Relaxed structures: Ag3O4

One point defect at a time was put into Ag3O4: O vacancy (site 1 of 2); Ag vacancy (site 2 of 2); O interstitial. The perfect cell has 28 atoms. Its lattice was held, and the atoms relaxed.

A neutral O vacancy (site 1 of 2) in Ag3O4 (P21/c), 28-atom cell, relaxed in PBEsol (VASP):
27
Lattice="-2.1898 0 -5.4469 7.2227 0 0.0185 0 -9.1687 0" pbc="T T T"
Ag -0.334 -4.504 -5.435
Ag 4.208 -7.584 -5.262
Ag 0.576 -7.874 -5.16
O -0.814 -2.771 -4.51
O 2.765 -2.774 -4.501
O 4.766 -0.481 -4.204
O 1.2 -0.398 -4.184
O 1.003 -4.903 -4.013
O 4.622 -5.123 -3.923
O -0.696 -7.489 -3.621
O 2.896 -7.374 -3.62
Ag 5.15 -3.358 -2.988
Ag 1.529 -3.268 -2.982
Ag 6.093 -0.09 -2.758
Ag 2.537 -9.142 -2.713
Ag 3.467 -5.893 -2.429
Ag -0.094 -6.01 -2.305
O 5.676 -1.813 -1.772
O 2.09 -1.736 -1.777
O 4.126 -4.257 -1.483
O 0.51 -4.16 -1.438
O 0.18 -8.771 -1.314
O 3.875 -8.698 -1.237
O 2.191 -6.309 -0.89
Ag 0.775 -1.25 -0.285
Ag 4.449 -1.253 -0.234
Ag 5.516 -4.738 -0.038

A neutral Ag vacancy (site 2 of 2) in Ag3O4 (P21/c), 28-atom cell, relaxed in PBEsol (VASP):
{"group": "P-1", "cell": {"a": 5.871, "b": 7.223, "c": 9.169, "alpha": 90.0, "beta": 90.0, "gamma": 112.05}, "sites": [["Ag", "1g", 0, 0.5, 0.5], ["Ag", "2i", 0.042, 0.8676, 0.1397], ["Ag", "2i", 0.0456, 0.3742, 0.1457], ["Ag", "2i", 0.4491, 0.3686, 0.64], ["Ag", "2i", 0.4554, 0.8781, 0.6379], ["Ag", "2i", 0.4968, 0.2468, 0.0012], ["O", "2i", 0.1761, 0.1248, 0.7014], ["O", "2i", 0.1794, 0.6126, 0.6895], ["O", "2i", 0.2311, 0.3569, 0.9603], ["O", "2i", 0.2328, 0.8536, 0.9549], ["O", "2i", 0.271, 0.4023, 0.4541], ["O", "2i", 0.302, 0.8717, 0.4448], ["O", "2i", 0.3265, 0.1271, 0.1921], ["O", "2i", 0.3321, 0.6365, 0.1911]]}

A neutral O interstitial in Ag3O4 (P21/c), 28-atom cell, relaxed in PBEsol (VASP):
29
Lattice="-2.1898 0 -5.4469 7.2227 0 0.0185 0 -9.1687 0" pbc="T T T"
Ag 3.227 -4.614 -5.391
Ag 4.241 -7.915 -5.15
Ag 0.474 -7.713 -5.087
O -0.79 -2.833 -4.501
O 2.764 -2.906 -4.431
O 0.964 -0.398 -4.364
O 4.84 -0.491 -4.203
O 0.863 -5.058 -4.004
O 4.559 -5.025 -3.927
O 2.872 -7.442 -3.703
O -0.85 -7.442 -3.58
Ag 1.485 -3.391 -2.977
Ag 5.178 -3.344 -2.956
Ag 2.353 -0.092 -2.917
Ag -1.032 -0.117 -2.734
Ag 3.397 -5.894 -2.462
Ag -0.181 -5.899 -2.448
O 2.04 -1.834 -1.854
O 5.817 -1.871 -1.763
O 3.913 -9.13 -1.632
O 0.376 -4.161 -1.476
O 4.101 -4.208 -1.448
O 0.289 -8.817 -1.257
O 4.05 -7.921 -1.041
O 2.03 -6.272 -0.945
O 5.915 -6.332 -0.845
Ag 4.35 -1.47 -0.294
Ag 0.838 -1.344 -0.284
Ag 1.725 -4.56 -0.012
